Crystal record: InGaSbBr (P3m1)

The starting structure is that of GaSe (P-6m2), with half of the Ga replaced by In and Se replaced by equal parts of Sb and Br in one ordered arrangement.

VASP relaxed the cell in rev-vdW-DF2, with PBE PAW potentials (Ga_d, Br, In_d, Sb), a 450 eV cutoff, Gaussian smearing of 0.1 eV.

Computing times, on virtual CPUs of a shared server
Method | k-points | One run
rev-vdW-DF2 (VASP) | 13×13×2 | 3.2 min on 12 CPUs
One run is the wall time to compute the 8-atom cell from scratch, at fixed geometry with those k-points, plus any analysis of its bands, orbitals and charges, which differs between methods.

A machine-learned potential finds that this structure, once disturbed, distorts and gains at least 43 meV per atom. The density of states is a broadened average over interpolated bands, and can be 20% or more from the value at the Fermi level itself. The formation energy's elemental references include the Br2 molecule.

The crystal is trigonal (P3m1). Its primitive cell in fractional coordinates:
a, b, c = 3.79, 3.79, 20.62 Å; α, β, γ = 90°, 90°, 120°
Ga 0 0 0.8971
Ga 0.6667 0.3333 0.5717
Br 0.6667 0.3333 0.8143
Br 0.6667 0.3333 0.1853
In 0 0 0.0915
In 0.6667 0.3333 0.444
Sb 0.3333 0.6667 0.6499
Sb 0.3333 0.6667 0.3462

Property | rev-vdW-DF2
Formation energy (eV/atom) | −0.215
Volume per atom (Å³) | 32.07
Density of states at E_F (states/eV per atom) | 0.26

It has no band gap in rev-vdW-DF2. Local-orbital optB88-vdW in the program CP2K has no result, as it failed a test of convergence.